Relaxed structures: MgTiO3

Films of MgTiO3 with (100) faces were cut to different thicknesses. Each has the bulk's composition, and bare surfaces. Indices refer to the conventional cell of the ordered crystal (C2/m). The in-plane lattice was held at the bulk's, and all atoms relaxed.

MgTiO3 (C2/m), relaxed in PBE (VASP):
{"group": "C2/m", "cell": {"a": 12.943, "b": 3.191, "c": 5.85, "beta": 101.75}, "sites": [["Mg", "4i", 0.1629, 0.5, 0.3205], ["O", "4i", 0.008, 0.5, 0.7433], ["O", "4i", 0.1529, 0, 0.0867], ["O", "4i", 0.1721, 0, 0.579], ["Ti", "4i", 0.086, 0, 0.7909]]}

The (100) surface of MgTiO3 (C2/m), 6.3 Å film, relaxed in PBE (VASP):
10
Lattice="3.1913 0 0 0 5.8506 0 0 0 19.1309" pbc="T T F"
O 1.596 1.636 6.439
Ti 0 1.496 7.352
O 0 5.726 8.166
O 0 2.951 8.52
Mg 1.596 4.472 8.582
Mg 0 2.698 10.549
O 1.596 4.218 10.611
O 1.596 1.444 10.965
Ti 1.596 5.674 11.779
O 0 5.533 12.692

The (100) surface of MgTiO3 (C2/m), 12.7 Å film, relaxed in PBE (VASP):
20
Lattice="3.1913 0 0 0 5.8506 0 0 0 25.466" pbc="T T F"
O 1.596 1.665 6.468
Ti 0 1.495 7.377
O 0 5.697 8.134
Mg 1.596 4.435 8.53
O 0 2.945 8.553
Mg 0 2.739 10.626
O 1.596 4.254 10.575
O 1.596 1.4 10.784
Ti 1.596 5.718 11.67
O 0 5.657 12.656
O 0 2.832 12.81
Ti 1.596 2.77 13.796
O 1.596 1.237 14.682
Mg 0 5.749 14.84
O 1.596 4.234 14.891
Mg 1.596 4.053 16.936
O 0 5.543 16.913
O 0 2.791 17.332
Ti 0 1.142 18.089
O 1.596 0.973 18.999

The (100) surface of MgTiO3 (C2/m), 19.0 Å film, relaxed in PBE (VASP):
30
Lattice="3.1913 0 0 0 5.8506 0 0 0 31.8012" pbc="T T F"
O 1.596 1.652 6.462
Ti 0 1.482 7.371
O 0 5.682 8.125
O 0 2.931 8.547
Mg 1.596 4.419 8.519
Mg 0 2.733 10.625
O 1.596 4.246 10.566
O 1.596 1.395 10.776
Ti 1.596 5.711 11.658
O 0 5.644 12.642
O 0 2.83 12.823
Ti 1.596 2.767 13.814
O 1.596 1.216 14.667
Mg 0 5.726 14.802
O 1.596 4.234 14.909
O 0 5.573 16.892
Mg 1.596 4.081 16.999
O 0 2.74 17.134
Ti 0 1.189 17.987
O 1.596 1.126 18.978
O 1.596 4.163 19.159
Ti 0 4.095 20.143
O 0 2.561 21.025
Mg 1.596 1.223 21.176
O 0 5.561 21.235
O 1.596 1.026 23.254
Mg 0 5.388 23.282
O 1.596 4.125 23.676
Ti 1.596 2.475 24.43
O 0 2.304 25.339
